Relaxed structures: B5N3As2

The amount of Sn in B5N3As2 was varied, by putting it in place of one As atom (site 2 of 2) in cells of 30 and 20 atoms. In each cell the atoms and the lattice relaxed.

Sn substituting for As (site 2 of 2) in B5N3As2 (R3m), 16.7% Sn, relaxed in PBEsol (VASP):
30
Lattice="4.3219 -2.4952 0.0031 4.3213 2.4942 0.0015 -1.434 0.8279 12.3725" pbc="T T T"
B 0.005 -0.003 0.669
B 2.883 -0.002 0.669
B 5.765 -0.002 0.67
N 0.005 -0.003 2.202
N 2.881 -0.003 2.202
N 5.764 0.001 2.203
B 1.442 -0.832 2.713
B 4.324 -0.835 2.713
B 2.884 1.662 2.712
N 1.445 -0.834 4.246
N 4.323 -0.83 4.246
N 2.88 1.66 4.245
B 2.865 -1.654 4.752
B 1.46 0.84 4.751
B 4.323 0.81 4.752
N 2.864 -1.653 6.296
N 1.459 0.842 6.294
N 4.322 0.809 6.296
B 0 0 6.727
B 2.882 0 6.79
B 5.763 -0.001 6.791
Sn 0.005 -0.003 8.879
As 2.886 -0.003 9.035
As 5.767 -0.004 9.036
B 1.499 -0.866 10.097
B 4.326 -0.772 10.098
B 2.831 1.629 10.096
As 1.453 -0.839 12.064
As 4.331 -0.836 12.063
As 2.889 1.656 12.062

Sn substituting for As (site 2 of 2) in B5N3As2 (R3m), 25% Sn, relaxed in PBEsol (VASP):
20
Lattice="-2.8099 0 0 -1.405 -2.4335 0 0 1.6223 26.251" pbc="T T T"
B -2.81 0 0.461
N -2.81 0 1.979
B -1.405 -0.811 2.505
N -1.405 -0.811 4.029
B -2.81 -1.622 4.556
N -2.81 -1.622 6.086
B -2.81 0 6.584
Sn -2.81 0 8.982
B -1.405 -0.811 11.26
As -1.405 -0.811 13.351
B -1.405 0.811 14.447
N -1.405 0.811 15.979
B -2.81 0 16.48
N -2.81 0 18.03
B -1.405 -0.811 18.53
N -1.405 -0.811 20.089
B -1.405 0.811 20.564
As -1.405 0.811 22.677
B -2.81 0 23.689
As -2.81 0 25.669
